Relaxed structures: BaSr2Ag3O6

In BaSr2Ag3O6, a fraction x of the Sr atoms was replaced by Ca. Every composition used one cell of 12 atoms with 2 of these sites, and the atoms and the lattice relaxed.

BaSr2Ag3O6 (C2/m), relaxed in r2SCAN-L (VASP):
{"group": "C2/m", "cell": {"a": 9.202, "b": 6.003, "c": 6.912, "beta": 100.95}, "sites": [["Ag", "2a", 0, 0, 0], ["Ag", "4i", 0.1692, 0.5, 0.6701], ["Ba", "2c", 0, 0, 0.5], ["O", "4f", 0.25, 0.25, 0.5], ["O", "8j", 0.0884, 0.2558, 0.8445], ["Sr", "4i", 0.1658, 0.5, 0.1629]]}

BaSr2Ag3O6 (C2/m), relaxed in LDA (SIESTA):
{"group": "C2/m", "cell": {"a": 9.015, "b": 5.901, "c": 6.783, "beta": 101.28}, "sites": [["Ag", "2a", 0, 0, 0], ["Ag", "4i", 0.1694, 0.5, 0.6705], ["Ba", "2c", 0, 0, 0.5], ["O", "4f", 0.25, 0.25, 0.5], ["O", "8j", 0.0879, 0.2566, 0.8449], ["Sr", "4i", 0.1655, 0.5, 0.1643]]}

BaSrCaAg3O6 (Cm), unstable to distortion according to a learned potential, relaxed in PBEsol (our DFT code):
{"group": "Cm", "cell": {"a": 9.127, "b": 5.897, "c": 6.72, "beta": 101.7}, "sites": [["Ag", "2a", 0.0047, 0, 0.0061], ["Ag", "2a", 0.1643, 0.5, 0.664], ["Ag", "2a", 0.3294, 0, 0.3281], ["Ba", "2a", 0.3326, 0, 0.8311], ["Ca", "2a", 0.152, 0.5, 0.1778], ["O", "4b", 0.0878, 0.2565, 0.8445], ["O", "4b", 0.2416, 0.2633, 0.4768], ["O", "4b", 0.4318, 0.2462, 0.1798], ["Sr", "2a", 0.4946, 0.5, 0.4906]]}

BaSrCaAg3O6 (Cm), unstable to distortion according to a learned potential, relaxed in r2SCAN-L (VASP):
{"group": "Cm", "cell": {"a": 9.22, "b": 5.968, "c": 6.785, "beta": 102.06}, "sites": [["Ag", "2a", 0.0047, 0, 0.0063], ["Ag", "2a", 0.1644, 0.5, 0.6641], ["Ag", "2a", 0.3291, 0, 0.3276], ["Ba", "2a", 0.3327, 0, 0.8311], ["Ca", "2a", 0.1518, 0.5, 0.1776], ["O", "4b", 0.0881, 0.2566, 0.8452], ["O", "4b", 0.2416, 0.2631, 0.4766], ["O", "4b", 0.4318, 0.246, 0.1797], ["Sr", "2a", 0.4943, 0.5, 0.4904]]}

BaSrCaAg3O6 (Cm), unstable to distortion according to a learned potential, relaxed in HSE06 (our DFT code):
{"group": "Cm", "cell": {"a": 9.227, "b": 5.935, "c": 6.772, "beta": 101.43}, "sites": [["Ag", "2a", 0.0064, 0, 0.007], ["Ag", "2a", 0.164, 0.5, 0.6635], ["Ag", "2a", 0.3305, 0, 0.3286], ["Ba", "2a", 0.3328, 0, 0.8316], ["Ca", "2a", 0.1507, 0.5, 0.18], ["O", "4b", 0.0876, 0.2555, 0.8426], ["O", "4b", 0.2409, 0.2616, 0.478], ["O", "4b", 0.432, 0.2466, 0.1795], ["Sr", "2a", 0.4947, 0.5, 0.4891]]}

BaSrCaAg3O6 (Cm), unstable to distortion according to a learned potential, relaxed in LDA (SIESTA):
{"group": "Cm", "cell": {"a": 8.991, "b": 5.872, "c": 6.675, "beta": 102.36}, "sites": [["Ag", "2a", 0.0035, 0, 0.0057], ["Ag", "2a", 0.164, 0.5, 0.6635], ["Ag", "2a", 0.3282, 0, 0.3274], ["Ba", "2a", 0.3329, 0, 0.8308], ["Ca", "2a", 0.1578, 0.5, 0.1742], ["O", "4b", 0.0885, 0.2577, 0.8469], ["O", "4b", 0.2418, 0.2644, 0.4761], ["O", "4b", 0.4288, 0.2487, 0.1795], ["Sr", "2a", 0.4956, 0.5, 0.4934]]}

BaCa2Ag3O6 (C2/m), unstable to distortion according to a learned potential, relaxed in r2SCAN-L (VASP):
{"group": "C2/m", "cell": {"a": 9.234, "b": 5.949, "c": 6.623, "beta": 104.24}, "sites": [["Ag", "2a", 0, 0, 0], ["Ag", "4i", 0.1742, 0.5, 0.6784], ["Ba", "2c", 0, 0, 0.5], ["Ca", "4i", 0.1504, 0.5, 0.1677], ["O", "4f", 0.25, 0.25, 0.5], ["O", "8j", 0.0831, 0.269, 0.8535]]}

BaCa2Ag3O6 (C2/m), unstable to distortion according to a learned potential, relaxed in HSE06 (our DFT code):
{"group": "C2/m", "cell": {"a": 9.116, "b": 5.904, "c": 6.715, "beta": 102.21}, "sites": [["Ag", "2a", 0, 0, 0], ["Ag", "4i", 0.1717, 0.5, 0.6718], ["Ba", "2c", 0, 0, 0.5], ["Ca", "4i", 0.1707, 0.5, 0.147], ["O", "4f", 0.25, 0.25, 0.5], ["O", "8j", 0.0965, 0.2586, 0.8545]]}

BaCa2Ag3O6 (C2/m), unstable to distortion according to a learned potential, relaxed in LDA (SIESTA):
{"group": "C2/m", "cell": {"a": 9.017, "b": 5.853, "c": 6.531, "beta": 104.42}, "sites": [["Ag", "2a", 0, 0, 0], ["Ag", "4i", 0.1753, 0.5, 0.6793], ["Ba", "2c", 0, 0, 0.5], ["Ca", "4i", 0.1521, 0.5, 0.1684], ["O", "4f", 0.25, 0.25, 0.5], ["O", "8j", 0.0833, 0.2697, 0.8544]]}
